Relaxed structures: Be5Fe

In Be5Fe, the spins of the Fe atoms were started parallel, alternating in sign from one plane of Fe to the next, or absent. The atoms, the lattice and the sizes of the moments relaxed in each state.

Be5Fe (F-43m), spins ferromagnetic, relaxed in PBEsol (VASP):
{"group": "F-43m", "cell": {"a": 5.79}, "sites": [["Be", "4c", 0.25, 0.25, 0.25], ["Be", "16e", 0.1259, 0.1259, 0.6259], ["Fe", "4a", 0, 0, 0]]}

Be5Fe (F-43m), spins ferromagnetic, relaxed in r2SCAN (GPAW):
{"group": "F-43m", "cell": {"a": 5.865}, "sites": [["Be", "4d", 0.25, 0.25, 0.75], ["Be", "16e", 0.1258, 0.1258, 0.3742], ["Fe", "4a", 0, 0, 0]]}

Be5Fe (started in F-43m), spins alternating (001) planes, relaxed in PBEsol (VASP):
{"group": "I-4m2", "cell": {"a": 4.094, "c": 5.791}, "sites": [["Be", "2c", 0, 0.5, 0.25], ["Be", "8i", 0, 0.2525, 0.6257], ["Fe", "2a", 0, 0, 0]]}

Be5Fe (started in F-43m), spins alternating (111) planes, relaxed in PBEsol (VASP):
{"group": "R3m", "cell": {"a": 4.094, "c": 10.027}, "sites": [["Be", "3a", 0, 0, 0.2508], ["Be", "3a", 0, 0, 0.6259], ["Be", "9b", 0.168, 0.336, 0.4576], ["Fe", "3a", 0, 0, 0.0006]]}

Be5Fe (F-43m), no spin, relaxed in PBEsol (VASP):
{"group": "F-43m", "cell": {"a": 5.772}, "sites": [["Be", "4d", 0.25, 0.25, 0.75], ["Be", "16e", 0.1263, 0.1263, 0.3737], ["Fe", "4a", 0, 0, 0]]}

Be5Fe (F-43m), no spin, relaxed in r2SCAN (GPAW):
{"group": "F-43m", "cell": {"a": 5.812}, "sites": [["Be", "4d", 0.25, 0.25, 0.75], ["Be", "16e", 0.1263, 0.1263, 0.3737], ["Fe", "4a", 0, 0, 0]]}
